Relaxed structures: LiReSbBi

In LiReSbBi, every Li atom was replaced by Mg or Ba. Each began in the structure of LiReSbBi, and the atoms and the lattice relaxed within its symmetry.

LiReSbBi (I4/mmm), spin-polarized, unstable to distortion according to a learned potential, relaxed in PW91 (SIESTA):
{"group": "I4/mmm", "cell": {"a": 4.137, "c": 21.138}, "sites": [["Bi", "4e", 0, 0, 0.3454], ["Li", "4e", 0, 0, 0.1425], ["Re", "4d", 0, 0.5, 0.25], ["Sb", "4c", 0, 0.5, 0]]}

MgReSbBi (I4/mmm), unstable to distortion according to a learned potential, relaxed in PW91 (SIESTA):
{"group": "I4/mmm", "cell": {"a": 4.374, "c": 19.677}, "sites": [["Bi", "4e", 0, 0, 0.3451], ["Mg", "4e", 0, 0, 0.1493], ["Re", "4d", 0, 0.5, 0.25], ["Sb", "4c", 0, 0.5, 0]]}

BaReSbBi (I4/mmm), unstable to distortion according to a learned potential, relaxed in PW91 (SIESTA):
{"group": "I4/mmm", "cell": {"a": 4.361, "c": 24.871}, "sites": [["Ba", "4e", 0, 0, 0.1123], ["Bi", "4e", 0, 0, 0.321], ["Re", "4d", 0, 0.5, 0.25], ["Sb", "4c", 0, 0.5, 0]]}

MgReSbBi (I4/mmm), held on the lattice of LiReSbBi, relaxed in PBEsol (VASP):
{"group": "I4/mmm", "cell": {"a": 4.057, "c": 20.755}, "sites": [["Bi", "4e", 0, 0, 0.347], ["Mg", "4e", 0, 0, 0.1434], ["Re", "4d", 0, 0.5, 0.25], ["Sb", "4c", 0, 0.5, 0]]}

MgReSbBi (I4/mmm), held on the lattice of LiReSbBi, relaxed in PW91 (SIESTA):
{"group": "I4/mmm", "cell": {"a": 4.137, "c": 21.14}, "sites": [["Bi", "4e", 0, 0, 0.349], ["Mg", "4e", 0, 0, 0.1506], ["Re", "4d", 0, 0.5, 0.25], ["Sb", "4c", 0, 0.5, 0]]}
